Relaxed structures: Zr5CN4

In Zr5CN4, every Zr atom was replaced by Ti or Hf. Each began in the structure of Zr5CN4, and the atoms and the lattice relaxed within its symmetry.

Zr5CN4 (R-3m), relaxed in PBE (VASP):
{"group": "R-3m", "cell": {"a": 3.271, "c": 39.954}, "sites": [["C", "3a", 0, 0, 0], ["N", "6c", 0, 0, 0.2], ["N", "6c", 0, 0, 0.4014], ["Zr", "3b", 0, 0, 0.5], ["Zr", "6c", 0, 0, 0.1006], ["Zr", "6c", 0, 0, 0.3001]]}

Ti5CN4 (R-3m), relaxed in PBE (VASP):
{"group": "R-3m", "cell": {"a": 3.016, "c": 36.984}, "sites": [["C", "3a", 0, 0, 0], ["N", "6c", 0, 0, 0.1998], ["N", "6c", 0, 0, 0.401], ["Ti", "3b", 0, 0, 0.5], ["Ti", "6c", 0, 0, 0.1005], ["Ti", "6c", 0, 0, 0.3002]]}

Hf5CN4 (R-3m), relaxed in PBE (VASP):
{"group": "R-3m", "cell": {"a": 3.227, "c": 39.408}, "sites": [["C", "3a", 0, 0, 0], ["Hf", "3b", 0, 0, 0.5], ["Hf", "6c", 0, 0, 0.1006], ["Hf", "6c", 0, 0, 0.3003], ["N", "6c", 0, 0, 0.1999], ["N", "6c", 0, 0, 0.4014]]}

Ti5CN4 (R-3m), held on the lattice of Zr5CN4, relaxed in PBE (VASP):
{"group": "R-3m", "cell": {"a": 3.271, "c": 39.954}, "sites": [["C", "3a", 0, 0, 0], ["N", "6c", 0, 0, 0.1998], ["N", "6c", 0, 0, 0.4022], ["Ti", "3b", 0, 0, 0.5], ["Ti", "6c", 0, 0, 0.1004], ["Ti", "6c", 0, 0, 0.3013]]}
